Computed properties of Yb2Ni4As3P (Amm2)

This crystal was derived from YbNi2P2 (I4/mmm) by replacing 75% of the P by As in an ordered pattern.

Method
The geometry is from r2SCAN (our DFT code, 500 eV cutoff) under symmetry constraints. Values from the hybrid HSE06 (our DFT code) and PBEsol (our DFT code) follow a separate relaxation.

Computing times, on virtual CPUs of a shared AMD EPYC server
Method | k-points | One run
r2SCAN (our DFT code) | 7×7×6 | 5.3 min on 2 CPUs
PBEsol (our DFT code) | 7×7×6 | 2.3 min on 2 CPUs
HSE06 (our DFT code) | 7×7×6 | 3 min on 16 CPUs
HISS (our DFT code) | 7×7×6 | 4 min on 16 CPUs
One run is the wall time to compute the 10-atom cell from scratch, at fixed geometry with those k-points, plus any analysis of its bands, orbitals and charges, which differs between methods.

The properties listed below are for a state with no moment on Ni. The formation energy's elemental references include orthorhombic P. HSE06 tends to make a metal's bands too wide and its moments too large, so a GGA is often nearer to measurement. The density of states is a broadened average over interpolated bands, and can be 20% or more from the value at the Fermi level itself. A review of the runs doubts the density of states from r2SCAN (our DFT code) and PBEsol (our DFT code), as the average over energy may be far from the value at the Fermi level itself, and can even change the other way.

Structure
The crystal is orthorhombic (Amm2). Its primitive cell in POSCAR format:
Yb2Ni4As3P
1.0
-1.9814 -1.9814 -4.8599
1.9814 1.9814 -4.8599
3.9872 -3.9872 0
As P Ni Yb
3 1 4 2
Direct
0.6294 0.6294 0
0.1221 0.1221 0.5
0.3669 0.3669 0
0.8708 0.8708 0.5
0.9934 0.5138 0.2633
0.5138 0.9934 0.7367
0.5138 0.9934 0.2633
0.9934 0.5138 0.7367
0.9984 0.9984 0
0.4981 0.4981 0.5

Properties
Property | Method and value
Formation energy (eV/atom) | r2SCAN gives −0.846, HSE06 gives −0.798, PBEsol gives −0.828
Volume per atom (Å³) | r2SCAN gives 15.36, HSE06 gives 15.56, PBEsol gives 15.00
Bulk modulus (GPa) | r2SCAN gives 114, PBEsol gives 120
Density of states within 0.4 eV of E_F (states/eV per atom) | r2SCAN gives 2.02, HSE06 gives 0.35, PBEsol gives 2.12
Shear modulus (GPa) | r2SCAN gives 53, PBEsol gives 53
Debye temperature from elasticity (K) | r2SCAN gives 323, PBEsol gives 323

It has no band gap in r2SCAN, and the states at the Fermi level are mainly Yb f. It has none in HSE06 or HISS either. GAM in the program VASP disagrees on the formation energy, giving −0.485 eV/atom.

Stability
At 0 K, PBEsol finds no imaginary vibration at the zone centre.